Computed properties of In6ZnGeN8 (P-42m)

In6ZnGeN8 was built from Sc6ZnGeN8 (P-42m; itself made from GaAl3N4 by substitution) by replacing Sc by In.

Our DFT code relaxed the cell in r2SCAN, with our DFT code's soft PAW datasets, plane waves to 500 eV, Gaussian smearing of 0.02 eV. That geometry also served for the hybrid HSE06 (our DFT code). A copy was also relaxed with PBEsol (our DFT code).

Computing times, on virtual CPUs of a shared AMD EPYC server
Method | k-points | One run
r2SCAN (our DFT code) | 6×6×3 | 70 s on 1 CPU
PBEsol (our DFT code) | 6×6×3 | 44 s on 1 CPU
r2SCAN+D3(BJ) (our DFT code) | 6×6×3 | 39 s on 1 CPU
Hartree-Fock (VASP) | 3×3×2 | not given
HSE06 (our DFT code) | 3×3×2 | 75 s on 1 CPU
One run is the wall time to compute the 16-atom cell from scratch, at fixed geometry with those k-points, plus any analysis of its bands, orbitals and charges, which differs between methods.

Band gap (eV): r2SCAN gives 0.00, HSE06 gives 0.71, PBEsol gives 0.00
Formation energy (eV/atom): r2SCAN gives −0.085, PBEsol gives −0.009
Volume per atom (Å³): r2SCAN gives 14.51, PBEsol gives 14.42
Bulk modulus (GPa): PBEsol gives 142
Shear modulus (GPa): PBEsol gives 58
Debye temperature from elasticity (K): PBEsol gives 403

It has no band gap in r2SCAN. Hartree-Fock typically makes a semiconductor's gap 5.9 eV too wide. Hartree-Fock in the program VASP disagrees on the band gap, giving 7.44 eV. VdW-DF2 in the program VASP disagrees on the volume per atom, giving 15.99 Å³.

At 0 K, r2SCAN finds no imaginary vibration at the zone centre.

data_In6ZnGeN8
_symmetry_space_group_name_H-M 'P-42m'
_symmetry_Int_Tables_number 111
_cell_length_a 4.881
_cell_length_b 4.881
_cell_length_c 9.747
_cell_angle_alpha 90
_cell_angle_beta 90
_cell_angle_gamma 90
loop_
_atom_site_label
_atom_site_fract_x
_atom_site_fract_y
_atom_site_fract_z
N1 0.2435 0.7565 0.1245
N2 0.2259 0.2259 0.3898
In1 0 0.5 0.2487
In2 0.5 0.5 0.5
In3 0.5 0.5 0
Zn1 0 0 0
Ge1 0 0 0.5

Zn has 4 N at 2.07 Å; In has 4 N at 2.11 to 2.21 Å; Ge has 4 N at 1.89 Å.